Relaxed structures: CoIn2

Films of CoIn2 with (101) faces were cut to different thicknesses. Each has the bulk's composition, and bare surfaces. The in-plane lattice was held at the bulk's, and all atoms relaxed.

The (101) surface of CoIn2 (I4/mcm), 4.2 Å film, relaxed in PBEsol:
6
Lattice="5.2321 0 0 -1.5226 5.0057 0 0 0 15.4885" pbc="T T F"
In 0.022 1.831 6.52
In 1.964 4.452 6.52
Co -0.655 4.363 6.975
Co 0.655 3.392 8.514
In 1.501 0.918 8.968
In 3.268 3.303 8.968

The (101) surface of CoIn2 (I4/mcm), 6.3 Å film, spin-polarized, relaxed in PBEsol:
9
Lattice="5.2321 0 0 -1.5226 5.0057 0 0 0 17.5801" pbc="T T F"
In 0.048 1.975 6.457
In 1.912 4.49 6.457
Co -0.676 4.46 6.837
In 1.562 0.863 8.79
Co 0.8 3.366 8.79
In 3.416 3.366 8.79
Co 2.277 2.272 10.744
In -0.311 2.242 11.123
In 1.552 4.757 11.123

The (101) surface of CoIn2 (I4/mcm), 8.4 Å film, relaxed in PBEsol:
12
Lattice="5.2321 0 0 -1.5226 5.0057 0 0 0 19.6717" pbc="T T F"
In -0.012 1.931 6.429
In 1.858 4.455 6.429
Co -0.725 4.414 6.822
In 1.516 0.86 8.75
Co 0.717 3.346 8.782
In 3.328 3.305 8.751
In -0.283 2.193 10.921
Co 2.328 2.152 10.89
In 1.529 4.638 10.921
Co 3.77 1.084 12.849
In 1.187 1.044 13.242
In 3.057 3.567 13.242

The (101) surface of CoIn2 (I4/mcm), 10.5 Å film, relaxed in PBEsol:
15
Lattice="5.2321 0 0 -1.5226 5.0057 0 0 0 21.7633" pbc="T T F"
In -0.001 1.972 6.393
In 1.87 4.495 6.393
Co -0.706 4.449 6.813
In 1.522 0.907 8.719
In 3.332 3.35 8.72
Co 0.73 3.386 8.77
In -0.309 2.216 10.881
Co 2.307 2.217 10.882
In 1.546 4.719 10.882
Co 3.885 1.048 12.994
In 1.282 1.084 13.044
In 3.093 3.527 13.043
Co -1.434 4.989 14.95
In -0.617 2.461 15.371
In 1.223 4.943 15.37
